Tetragonal W8CoPtSi2 from first principles

This crystal was derived from W8CoNiSi2 (P422; itself made from Nb4NiSi by substitution) by replacing Ni by Pt.

How was it computed?
The geometry is from PBEsol (VASP, 500 eV cutoff) under symmetry constraints. Single-point runs followed with r2SCAN (VASP). Values from the machine-learned potential SevenNet-0 follow a separate relaxation.

Computing times, on virtual CPUs of a shared server
Method | k-points | One run
PBEsol (VASP) | 5×5×7 | 2.1 min on 4 CPUs
r2SCAN (VASP) | 5×5×7 | 3.7 min on 6 CPUs
SevenNet-0 | n/a | under 1 s on 1 CPU
One run is the wall time to compute the 12-atom cell from scratch, at fixed geometry with those k-points, plus any analysis of its bands, orbitals and charges, which differs between methods.

The density of states is a broadened average over interpolated bands, and can be 20% or more from the value at the Fermi level itself. The properties listed below are for a state with no moment on Co.

Where are the atoms?
Tetragonal, P422 (No. 89), with a = 5.984 Å, c = 4.894 Å
Si 1d (1/2, 1/2, 1/2), 1c (1/2, 1/2, 0)
Co 1b (0, 0, 1/2)
Pt 1a (0, 0, 0)
W 8p (0.346, 0.160, 0.256)

What does the calculation predict?
Property | PBEsol | SevenNet-0 | r2SCAN
Formation energy (eV/atom) | −0.111 | −0.131 | n/a
Volume per atom (Å³) | 14.60 | 14.90 | n/a
Bulk modulus (GPa) | n/a | 269 | n/a
Density of states within 0.4 eV of E_F (states/eV per atom) | 0.52 | n/a | 0.46

It has no band gap in PBEsol, and the states at the Fermi level are mainly W d.

What is known of its stability?
At 0 K, SevenNet-0 finds no imaginary vibration in a supercell of 24 atoms.